Relaxed structures: SnGeSi

The amount of P in SnGeSi was varied, by putting it in place of one Si atom in cells of 24 and 12 atoms. In each cell the atoms and the lattice relaxed.

P substituting for Si in SnGeSi (P-3m1), 12.5% P, relaxed in PBEsol (VASP):
{"group": "P3m1", "cell": {"a": 8.335, "c": 10.121}, "sites": [["Ge", "1a", 0, 0, 0.7619], ["Ge", "1c", "2/3", "1/3", 0.2299], ["Ge", "3d", 0.0021, 0.5011, 0.7679], ["Ge", "3d", 0.1653, 0.3305, 0.2347], ["P", "1a", 0, 0, 0.5275], ["Si", "1c", "2/3", "1/3", 0.4675], ["Si", "3d", 0.001, 0.5005, 0.532], ["Si", "3d", 0.1682, 0.3364, 0.4705], ["Sn", "1b", "1/3", "2/3", 0.1452], ["Sn", "1b", "1/3", "2/3", 0.8663], ["Sn", "3d", 0.332, 0.166, 0.1368], ["Sn", "3d", 0.3334, 0.1667, 0.8587]]}

P substituting for Si in SnGeSi (P-3m1), 25% P, relaxed in PBEsol (VASP):
12
Lattice="2.0954 0 3.6293 2.0954 0 -3.6293 0 19.9441 0" pbc="T T T"
P 2.095 5.216 -1.21
Ge 2.095 7.55 -1.21
Si 2.095 15.274 -1.21
Ge 2.095 17.673 -1.21
Sn 0 1.504 0
Sn 0 8.452 0
Sn 0 11.266 0
Sn 0 18.628 0
Ge 2.095 2.441 1.21
Si 2.095 4.829 1.21
Ge 2.095 12.215 1.21
Si 2.095 14.616 1.21
